Relaxed structures: Hf3Ti2S2Se8

Sheets with different numbers of layers were taken from layered Hf3Ti2S2Se8, stacked as in the bulk. Each sheet stands free in vacuum, and its atoms and in-plane lattice relaxed.

A sheet of Hf3Ti2S2Se8 (C2/m), 1 layer, relaxed in r2SCAN+D3(BJ):
15
Lattice="15.9044 -0.0005 0 -0.4206 3.6338 0 0 0 16.2763" pbc="T T F"
Se 5.266 0.609 6.528
Se 1.766 2.046 6.52
Se 8.081 2.777 6.555
Se 11.557 1.338 6.669
S 14.311 3.498 6.84
Hf 3.135 0.363 8.087
Hf 9.367 1.084 8.138
Ti 6.006 2.536 8.069
Hf 15.599 1.805 8.19
Ti 12.307 3.266 8.207
S 4.002 2.304 9.437
Se 7.176 0.831 9.607
Se 13.468 1.559 9.748
Se 10.232 3.025 9.721
Se 1.063 0.123 9.756

A sheet of Hf3Ti2S2Se8 (C2/m), 1 layer, relaxed in rVV10:
15
Lattice="16.058 0.0002 0 -0.4245 3.6675 0 0 0 16.2763" pbc="T T F"
Se 5.318 0.615 6.507
Se 1.788 2.065 6.491
Se 8.152 2.802 6.528
Se 11.664 1.35 6.633
S 14.452 3.531 6.815
Hf 3.168 0.367 8.096
Hf 9.457 1.095 8.138
Ti 6.062 2.56 8.081
Hf 15.747 1.823 8.18
Ti 12.429 3.297 8.195
S 4.038 2.326 9.462
Se 7.25 0.839 9.643
Se 10.338 3.055 9.748
Se 1.069 0.124 9.786
Se 13.597 1.574 9.769

A sheet of Hf3Ti2S2Se8 (C2/m), 2 layers, relaxed in r2SCAN+D3(BJ):
30
Lattice="15.8919 -0.0004 0 -0.4202 3.6307 0 0 0 22.3774" pbc="T T F"
Se 1.781 2.046 6.536
Se 8.047 2.771 6.532
Se 5.253 0.608 6.554
Se 11.555 1.337 6.635
S 14.308 3.496 6.827
Hf 3.131 0.362 8.116
Hf 9.359 1.083 8.086
Ti 5.991 2.533 8.1
Hf 15.586 1.804 8.181
Ti 12.292 3.262 8.19
S 3.999 2.302 9.471
Se 7.194 0.833 9.607
Se 13.45 1.557 9.727
Se 10.219 3.022 9.675
Se 1.049 0.121 9.762
Se 5.026 0.582 12.616
Se 8.096 2.777 12.65
Se 11.327 1.311 12.703
Se 14.352 3.501 12.771
S 1.656 2.031 12.906
Ti 9.254 1.071 14.187
Hf 5.96 2.529 14.197
Hf 2.944 0.341 14.262
Ti 15.555 1.8 14.277
Hf 12.187 3.25 14.292
S 7.238 0.838 15.551
Se 9.991 2.996 15.742
Se 0.821 0.095 15.823
Se 13.499 1.562 15.846
Se 3.874 2.288 15.841

A sheet of Hf3Ti2S2Se8 (C2/m), 2 layers, relaxed in rVV10:
30
Lattice="16.0591 0.0002 0 -0.4245 3.6677 0 0 0 22.3774" pbc="T T F"
Se 5.308 0.614 6.53
Se 1.805 2.067 6.508
Se 8.122 2.798 6.492
Se 11.679 1.352 6.596
S 14.463 3.532 6.805
Hf 3.164 0.366 8.124
Hf 9.457 1.094 8.065
Ti 6.045 2.558 8.112
Hf 15.746 1.822 8.171
Ti 12.42 3.296 8.184
S 4.04 2.326 9.497
Se 7.278 0.842 9.635
Se 10.328 3.054 9.692
Se 1.058 0.122 9.793
Se 13.591 1.573 9.754
Se 5.08 0.588 12.584
Se 8.182 2.805 12.624
Se 11.446 1.325 12.685
Se 14.495 3.536 12.743
S 1.674 2.052 12.88
Ti 9.354 1.083 14.193
Hf 6.027 2.556 14.206
Hf 2.975 0.344 14.253
Ti 15.728 1.82 14.265
Hf 12.317 3.284 14.312
S 7.311 0.846 15.572
Se 0.831 0.096 15.848
Se 10.094 3.027 15.782
Se 13.651 1.58 15.885
Se 3.909 2.311 15.87
